Relaxed structures: Zr2Si

The crystal structure of Zr2Si was changed from P4/nmm to Pnma or P-62m. The composition was held, and the atoms and the lattice relaxed within each structure's symmetry.

Zr2Si (Pnma), relaxed in r2SCAN (VASP):
{"group": "Pnma", "cell": {"a": 7.108, "b": 3.886, "c": 8.619}, "sites": [["Si", "4c", 0.2424, 0.25, 0.1308], ["Zr", "4c", 0.0429, 0.25, 0.833], ["Zr", "4c", 0.136, 0.25, 0.4344]]}

Zr2Si (Pnma), relaxed in PBEsol (VASP):
{"group": "Pnma", "cell": {"a": 7.019, "b": 3.807, "c": 8.631}, "sites": [["Si", "4c", 0.2404, 0.25, 0.1323], ["Zr", "4c", 0.0467, 0.25, 0.8314], ["Zr", "4c", 0.1354, 0.25, 0.4344]]}

Zr2Si (P-62m), relaxed in r2SCAN (VASP):
{"group": "P-62m", "cell": {"a": 7.379, "c": 3.785}, "sites": [["Si", "1a", 0, 0, 0], ["Si", "2d", "1/3", "2/3", 0.5], ["Zr", "3f", 0, 0.4048, 0], ["Zr", "3g", 0, 0.744, 0.5]]}

Zr2Si (P-62m), relaxed in PBEsol (VASP):
{"group": "P-62m", "cell": {"a": 7.321, "c": 3.741}, "sites": [["Si", "1a", 0, 0, 0], ["Si", "2d", "1/3", "2/3", 0.5], ["Zr", "3f", 0, 0.4049, 0], ["Zr", "3g", 0, 0.7427, 0.5]]}
